Relaxed structures: CoSi

In CoSi, one Co atom in 16 was replaced by Mn, Ni or Pt. All runs used one cell of 32 atoms, in which the atoms and the lattice relaxed.

Pt substituting for Co in CoSi (P213), 1 in 16, relaxed in PBE (VASP):
{"group": "R3", "cell": {"a": 12.602, "c": 7.744}, "sites": [["Co", "9b", 0.0002, 0.4998, 0.6048], ["Co", "9b", 0.0142, 0.1335, 0.1332], ["Co", "9b", 0.0144, 0.6324, 0.1322], ["Co", "9b", 0.035, 0.2159, 0.4634], ["Co", "9b", 0.1796, 0.464, 0.4687], ["Pt", "3a", 0, 0, 0.6054], ["Si", "3a", 0, 0, 0.9199], ["Si", "9b", 0.051, 0.354, 0.6981], ["Si", "9b", 0.058, 0.8501, 0.6998], ["Si", "9b", 0.1402, 0.1196, 0.3548], ["Si", "9b", 0.1459, 0.6965, 0.6959], ["Si", "9b", 0.1671, 0.3351, 0.2408]]}
